PdInSn (P42/mmc)

This crystal was built from AuInSn (P42/mmc) by replacing Au by Pd.

The geometry is from r2SCAN (500 eV cutoff) under symmetry constraints. Values from the hybrid HSE06 follow a separate relaxation.

Computing times, on virtual CPUs of a shared AMD EPYC server
Method | k-points | One run
r2SCAN | 8×8×6 | 50 s on 1 CPU
r2SCAN+D3(BJ)+SOC | 8×8×6 | 81 s on 2 CPUs
HSE06 | 7×7×5 | 57 s on 4 CPUs
HISS | 7×7×5 | 73 s on 4 CPUs
One run is the wall time to compute the 6-atom cell from scratch, at fixed geometry with those k-points, plus any analysis of its bands, orbitals and charges, which differs between methods.

The plasma energy is the unscreened one, from the bands' slopes on the Fermi surface, which was sampled on a fine grid of its own, and not on the k-mesh. It is not the plasmon's energy, which is shifted by transitions between bands. Among metals that have been measured, Drude fits to optical data mostly come within 10% of such values for simple and noble metals. They are up to about 40% lower for transition metals and their compounds, and lower still for strongly correlated ones. The mean over directions is a root mean square. The resistivity is only the part that phonons cause in a perfect, ordered crystal, by the Boltzmann equation with harmonic phonons and no thermal expansion. In tests, half of 74 compounds measured 1.1 to 2 times r2SCAN's value, or 1.2 to 2.1 times PBEsol's, in part from their defects. A quarter measured more, carbides often several times as much, and a few about a third less than was computed. The mean over directions is the inverse of the mean conductivity, and is near a polycrystal's value. HSE06 tends to make a metal's bands too wide and its moments too large, so a GGA is often nearer to measurement.

Property | Method and value
Formation energy (eV/atom) | r2SCAN gives −0.441, HSE06 gives −0.519
Volume per atom (Å³) | r2SCAN gives 22.19, HSE06 gives 22.19
Resistivity from phonons at 300 K (mean over directions), in μΩ cm | r2SCAN gives 10.5
Drude plasma energy (mean over directions), in eV | r2SCAN gives 6.33

It has no band gap in r2SCAN. It has none in HSE06 or HISS either.

At 0 K, r2SCAN finds no imaginary vibration in a supercell of 108 atoms.

The crystal is tetragonal (P42/mmc). Its primitive cell in extended XYZ format, in Å:
6
Lattice="4.5374 0 0 0 4.5374 0 0 0 6.468" pbc="T T T"
In 0 0 1.617
In 0 0 4.851
Sn 2.269 2.269 1.617
Sn 2.269 2.269 4.851
Pd 0 2.269 0
Pd 2.269 0 3.234